Relaxed structures: Ba2CaAl2P4

In Ba2CaAl2P4, a fraction x of the Al atoms was replaced by Ga. Every composition used one cell of 9 atoms with 2 of these sites, and the atoms and the lattice relaxed.

Ba2CaAl2P4 (C2/m), relaxed in PBEsol (Quantum ESPRESSO):
{"group": "C2/m", "cell": {"a": 15.428, "b": 3.998, "c": 7.505, "beta": 109.53}, "sites": [["Al", "4i", 0.1704, 0.5, 0.9776], ["Ba", "4i", 0.124, 0, 0.545], ["Ca", "2a", 0, 0, 0], ["P", "4i", 0.0259, 0.5, 0.7501], ["P", "4i", 0.2106, 0, 0.1775]]}

Ba2CaAl2P4 (C2/m), relaxed in r2SCAN (VASP):
{"group": "C2/m", "cell": {"a": 15.658, "b": 4.026, "c": 7.62, "beta": 109.85}, "sites": [["Al", "4i", 0.1713, 0.5, 0.9765], ["Ba", "4i", 0.123, 0, 0.5425], ["Ca", "2a", 0, 0, 0], ["P", "4i", 0.0285, 0.5, 0.7537], ["P", "4i", 0.211, 0, 0.1726]]}

Ba2CaAlGaP4 (Cm), relaxed in PBEsol (Quantum ESPRESSO):
{"group": "Cm", "cell": {"a": 15.413, "b": 4.002, "c": 7.493, "beta": 109.5}, "sites": [["Al", "2a", 0.3307, 0, 0.0218], ["Ba", "2a", 0.125, 0, 0.5482], ["Ba", "2a", 0.3752, 0.5, 0.4526], ["Ca", "2a", 0.001, 0, 0.0016], ["Ga", "2a", 0.1679, 0.5, 0.9769], ["P", "2a", 0.0239, 0.5, 0.747], ["P", "2a", 0.2113, 0, 0.1788], ["P", "2a", 0.2901, 0.5, 0.8223], ["P", "2a", 0.475, 0, 0.2508]]}

Ba2CaAlGaP4 (Cm), relaxed in r2SCAN (VASP):
{"group": "Cm", "cell": {"a": 15.652, "b": 4.032, "c": 7.611, "beta": 109.82}, "sites": [["Al", "2a", 0.3297, 0, 0.0228], ["Ba", "2a", 0.1241, 0, 0.5459], ["Ba", "2a", 0.3763, 0.5, 0.4548], ["Ca", "2a", 0.0009, 0, 0.0015], ["Ga", "2a", 0.1686, 0.5, 0.976], ["P", "2a", 0.0264, 0.5, 0.7504], ["P", "2a", 0.2118, 0, 0.1747], ["P", "2a", 0.2897, 0.5, 0.827], ["P", "2a", 0.4724, 0, 0.2468]]}

Ba2CaGa2P4 (C2/m), relaxed in PBEsol (Quantum ESPRESSO):
{"group": "C2/m", "cell": {"a": 15.4, "b": 4.01, "c": 7.47, "beta": 109.45}, "sites": [["Ba", "4i", 0.126, 0, 0.5512], ["Ca", "2a", 0, 0, 0], ["Ga", "4i", 0.1664, 0.5, 0.9775], ["P", "4i", 0.0227, 0.5, 0.7458], ["P", "4i", 0.2107, 0, 0.1784]]}

Ba2CaGa2P4 (C2/m), relaxed in r2SCAN (VASP):
{"group": "C2/m", "cell": {"a": 15.657, "b": 4.04, "c": 7.594, "beta": 109.8}, "sites": [["Ba", "4i", 0.1248, 0, 0.5493], ["Ca", "2a", 0, 0, 0], ["Ga", "4i", 0.1673, 0.5, 0.9767], ["P", "4i", 0.0252, 0.5, 0.7497], ["P", "4i", 0.2112, 0, 0.1745]]}
